Relaxed structures: CoPd

In CoPd, the spins of the Co atoms were started parallel, alternating in sign from one plane of Co to the next, or absent. The atoms, the lattice and the sizes of the moments relaxed in each state.

CoPd (P3m1), spins ferromagnetic, relaxed in PBE (Quantum ESPRESSO):
{"group": "P3m1", "cell": {"a": 2.683, "c": 17.2}, "sites": [["Co", "1a", 0, 0, 0.259], ["Co", "1a", 0, 0, 0.5102], ["Co", "1a", 0, 0, 0.7337], ["Co", "1b", "1/3", "2/3", 0.6217], ["Pd", "1a", 0, 0, 0.9971], ["Pd", "1b", "1/3", "2/3", 0.1366], ["Pd", "1c", "2/3", "1/3", 0.3839], ["Pd", "1c", "2/3", "1/3", 0.8578]]}

CoPd (P3m1), no spin, relaxed in PBE (Quantum ESPRESSO):
{"group": "P3m1", "cell": {"a": 2.66, "c": 17.016}, "sites": [["Co", "1a", 0, 0, 0.2615], ["Co", "1a", 0, 0, 0.5131], ["Co", "1a", 0, 0, 0.7289], ["Co", "1b", "1/3", "2/3", 0.6214], ["Pd", "1a", 0, 0, 0.9964], ["Pd", "1b", "1/3", "2/3", 0.1378], ["Pd", "1c", "2/3", "1/3", 0.386], ["Pd", "1c", "2/3", "1/3", 0.8549]]}
